Orthorhombic VWN2 from first principles

The starting structure is that of WN (P-6m2), with 1/2 of the W replaced by V in one ordered arrangement.

How was it computed?
Quantum ESPRESSO relaxed the cell in PBE, with PseudoDojo 0.4.1 norm-conserving PBE pseudopotentials, cutoffs of 90 Ry for the orbitals and 360 Ry for the density, and Gaussian smearing of 0.1 eV. A copy was also relaxed with the machine-learned potential SevenNet-0.

Computing times, on virtual CPUs of a shared server
Method | k-points | One run
PBE (Quantum ESPRESSO) | 14×14×14 | 3.3 min on 8 CPUs
r2SCAN+rVV10 (VASP) | 14×14×14 | not given
SevenNet-0 | n/a | under 1 s on 1 CPU
One run is the wall time to compute the 4-atom cell from scratch, at fixed geometry with those k-points, plus any analysis of its bands, orbitals and charges, which differs between methods.

The Fermi velocity is from interpolated bands, which at times puts it 10 to 20% too low. The density of states is a broadened average over interpolated bands, and can be 20% or more from the value at the Fermi level itself.

Where are the atoms?
data_VWN2
_symmetry_space_group_name_H-M 'Imm2'
_symmetry_Int_Tables_number 44
_cell_length_a 2.826
_cell_length_b 5.517
_cell_length_c 4.876
_cell_angle_alpha 90
_cell_angle_beta 90
_cell_angle_gamma 90
loop_
_atom_site_label
_atom_site_fract_x
_atom_site_fract_y
_atom_site_fract_z
N1 0 0.2495 0.333
V1 0 0 0.0021
W1 0.5 0 0.4985

What does the calculation predict?
Property | Method and value
Formation energy (eV/atom) | PBE gives −0.747, SevenNet-0 gives −0.654
Volume per atom (Å³) | PBE gives 9.50, SevenNet-0 gives 9.58
Bulk modulus (GPa) | SevenNet-0 gives 324
Density of states at E_F (states/eV per atom) | PBE gives 0.53
Mean Fermi velocity (10⁵ m/s) | PBE gives 3.9

It has no band gap in PBE, and the states at the Fermi level are mainly V d and W d.

What is known of its stability?
At 0 K, SevenNet-0 finds no imaginary vibration in a supercell of 32 atoms.